Pb3ZnS3Se (Pm)

This crystal was modelled from Cd3ZnS3Se (Pm; itself made from CdS by substitution) by replacing Cd by Pb.

r2SCAN: meta-GGA DFT (VASP), gave the structure
PBE0: hybrid DFT (VASP), at the r2SCAN geometry
PBEsol: plane-wave DFT (VASP), relaxed for itself

Computing times, on virtual CPUs of a shared Intel Xeon server
Method | k-points | One run
r2SCAN (VASP) | 4×6×4 | not given
r2SCAN (GPAW) | 4×6×4 | 8 min on 4 CPUs
PBEsol (VASP) | 4×6×4 | not given
SCAN (GPAW) | 4×6×4 | 8.1 min on 4 CPUs
PBE0 (VASP) | 2×3×2 | not given
One run is the wall time to compute the 8-atom cell from scratch, at fixed geometry with those k-points, plus any analysis of its bands, orbitals and charges, which differs between methods.

The cell's proportions changed by 43% as it relaxed. A machine-learned potential finds that this structure, once disturbed, distorts and gains at least 36 meV per atom. The PBE0 k-mesh misses a band edge, which was reached by a step of 0.52 eV along the r2SCAN bands. Spin-orbit coupling is left out of the properties listed below, though the crystal holds Pb. The formation energy's elemental references include the S8 molecule.

The crystal is monoclinic (Pm). Its primitive cell in fractional coordinates:
a, b, c = 6.252, 4.181, 9.448 Å; α, β, γ = 90°, 92.92°, 90°
S 0.6247 0 0.3399
S 0.0579 0 0.623
S 0.6051 0.5 0.8223
Zn 0.9976 0 0.3593
Se 0.101 0.5 0.2421
Pb 0.542 0.5 0.164
Pb 0.5284 0 0.634
Pb 0.0354 0.5 0.8155

Zn has 2 S at 2.33 to 2.50 and 2 Se at 2.47 Å.

At 0 K, the machine-learned potential PET-MAD-S 1.6+D3(BJ) finds it unstable, with imaginary vibration at the zone centre (down to 26i cm⁻¹).

Property | r2SCAN | PBE0 | PBEsol
Band gap (eV) | 1.20 | 2.26 | 0.72
Formation energy (eV/atom) | −0.580 | n/a | −0.430
Volume per atom (Å³) | 30.83 | n/a | 29.42
Harmonic-mean electron mass (m_e) | 0.622 | n/a | 0.780
Harmonic-mean hole mass (m_e) | 0.63 | n/a | 0.62

In r2SCAN the gap is indirect; the valence edge is mainly S p and Pb s.